Relaxed structures: NaLiNb2O6

The amount of Ti in NaLiNb2O6 was varied, by putting it in place of one Nb atom (site 1 of 2) in cells of 40 and 20 atoms. In each cell the atoms and the lattice relaxed.

Ti substituting for Nb (site 1 of 2) in NaLiNb2O6 (R3), 12.5% Ti, spin-polarized, relaxed in PBE (VASP):
{"group": "R3", "cell": {"a": 10.782, "c": 13.962}, "sites": [["Li", "3a", 0, 0, 0.7934], ["Li", "9b", 0.1659, 0.3358, 0.1201], ["Na", "3a", 0, 0, 0.2612], ["Na", "9b", 0.17, 0.342, 0.5955], ["Nb", "3a", 0, 0, 0.5005], ["Nb", "9b", 0.0012, 0.5015, 0.0022], ["Nb", "9b", 0.1665, 0.8302, 0.8301], ["O", "9b", 0.0019, 0.214, 0.2337], ["O", "9b", 0.0033, 0.8014, 0.7312], ["O", "9b", 0.0102, 0.718, 0.228], ["O", "9b", 0.0287, 0.8634, 0.3996], ["O", "9b", 0.0337, 0.3647, 0.4032], ["O", "9b", 0.0525, 0.1636, 0.8977], ["O", "9b", 0.1672, 0.129, 0.0668], ["O", "9b", 0.1703, 0.0427, 0.5644], ["Ti", "3a", 0, 0, 0.0025]]}

Ti substituting for Nb (site 1 of 2) in NaLiNb2O6 (R3), 25% Ti, spin-polarized, relaxed in PBE (VASP):
20
Lattice="-5.3942 0 0 2.6971 4.6715 0 2.6971 1.5572 -9.2825" pbc="T T T"
Na 0 3.114 -8.236
O 3.07 3.067 -7.849
O 1.121 5.15 -7.849
O 3.9 5.797 -7.849
Nb 2.697 4.671 -6.878
Li -2.697 1.557 -6.323
O -0.473 1.559 -5.576
O 1.583 3.483 -5.576
O -1.11 4.301 -5.576
Ti 0 3.114 -4.641
Na 2.697 4.671 -3.65
O 1.119 2.03 -3.235
O -1.498 2.687 -3.235
O 0.38 4.625 -3.235
Nb -2.697 1.557 -2.323
Li 0 3.114 -1.743
O -3.765 0.313 -0.936
O -1.086 1.254 -0.936
O -3.24 3.104 -0.936
Nb 2.697 4.671 -0.031
